Crystal record: MnIr2 (Cmcm)

This crystal was modelled from CrIr2 (Cmcm) by replacing Cr by Mn.

Method
r2SCAN: meta-GGA DFT (our DFT code), gave the structure
HSE06: hybrid DFT (our DFT code), at the r2SCAN geometry
PBEsol: plane-wave DFT (our DFT code), relaxed for itself
SevenNet-0: machine-learned potential, relaxed for itself

Computing times, on virtual CPUs of a shared Intel Xeon server
Method | k-points | One run
r2SCAN (our DFT code) | 15×10×15 | 2.6 min on 2 CPUs
r2SCAN (VASP) | 15×10×15 | not given
PBEsol (our DFT code) | 15×10×15 | 3.4 min on 1 CPU
MS1 (VASP) | 15×10×15 | not given
r2SCAN (our DFT code, second run) | 15×10×15 | 2.5 min on 1 CPU
HSE06 (our DFT code) | 12×8×12 | 95 s on 12 CPUs
SevenNet-0 | n/a | 1.3 s on 1 CPU
One run is the wall time to compute the 6-atom cell from scratch, at fixed geometry with those k-points, plus any analysis of its bands, orbitals and charges, which differs between methods.

The properties listed below are for a state without spin. A further run found that under PBEsol a magnetic state lies lower, so the missing moment comes from the set-up and isn't that functional's prediction. Bulk MnIr2 was computed without spin, since parallel spins gain little or nothing in it. At its relaxed geometry under PBEsol, an antiparallel start keeps its moments and ends about 30 meV per magnetic atom lower, so the moment, gap and stability given are not the ground state's. The formation energy's elemental references include antiferromagnetic fcc Mn. HSE06 tends to make a metal's bands too wide and its moments too large, so a GGA is often nearer to measurement. The density of states is a broadened average over interpolated bands, and can be 20% or more from the value at the Fermi level itself.

Structure
The crystal is orthorhombic, Cmcm (No. 63), with a = 2.679 Å, b = 13.801 Å, c = 4.226 Å. Its sites are Mn 4c (0, 0.1108, 3/4); Ir 4c (0, 0.5547, 1/4), 4c (0, 0.2234, 1/4).

Stability
At 0 K, SevenNet-0 finds no imaginary vibration in a supercell of 48 atoms. In r2SCAN it is unstable against its elements, as long as it has no moment.

Properties
Method | Formation energy (eV/atom) | Volume per atom (Å³) | Bulk modulus (GPa) | Density of states at E_F (states/eV per atom)
r2SCAN | 0.029 | 13.02 | n/a | 0.95
HSE06 | n/a | n/a | n/a | 0.75
PBEsol | −0.147 | 12.89 | n/a | 0.96
SevenNet-0 | −0.133 | 13.74 | 259 | n/a

It has no band gap in r2SCAN, and the states at the Fermi level are mainly Mn d and Ir d. It has none in HSE06 either.